Crystal record: NaLiMn2S4 (Pm)

NaLiMn2S4 was built from NaLiMn2Te4 (Pm; itself made from NaMnTe2 by substitution) by replacing Te by S.

How was it computed?
We optimised the atoms and lattice with plane-wave PBE in Quantum ESPRESSO, keeping the symmetry. For comparison we relaxed it with the machine-learned potential MACE-MPA-0.

Computing times, on virtual CPUs of a shared server
Method | k-points | One run
PBE (Quantum ESPRESSO) | 6×11×6 | 4 min on 16 CPUs
LAK (VASP) | 6×11×6 | not given
MACE-MPA-0 | n/a | under 1 s on 1 CPU
One run is the wall time to compute the 8-atom cell from scratch, at fixed geometry with those k-points, plus any analysis of its bands, orbitals and charges, which differs between methods.

An atom moved by 1.2 Å as the cell relaxed, so its bonds may not be those that it was built with. The formation energy's elemental references include antiferromagnetic fcc Mn and the S8 molecule. The spins were started parallel, and another order may lie lower.

Where are the atoms?
{"space_group": "Pm (No. 6)", "abc_angstrom": [6.612, 3.888, 6.848], "angles": [90, 90.75, 90], "sites": [["Li", "1a", 0.9881, 0, 0.1879], ["Na", "1b", 0.4947, 0.5, 0.0209], ["Mn", "1a", 0.3397, 0, 0.5756], ["Mn", "1b", 0.8376, 0.5, 0.5926], ["S", "1a", 0.3345, 0, 0.2631], ["S", "1b", 0.1813, 0.5, 0.6968], ["S", "1b", 0.8211, 0.5, 0.2748], ["S", "1a", 0.6696, 0, 0.7204]]}

What does the calculation predict?
Property | Method and value
Formation energy (eV/atom) | PBE gives −0.670, MACE-MPA-0 gives −0.681
Spin moment per atom (μB) | PBE gives 1.00
Volume per atom (Å³) | PBE gives 22.00, MACE-MPA-0 gives 21.91
Bulk modulus (GPa) | MACE-MPA-0 gives 28

It has no band gap in PBE, and the states at the Fermi level are mainly S p and Mn d.

What is known of its stability?
At 0 K, MACE-MPA-0 finds no imaginary vibration in a supercell of 64 atoms.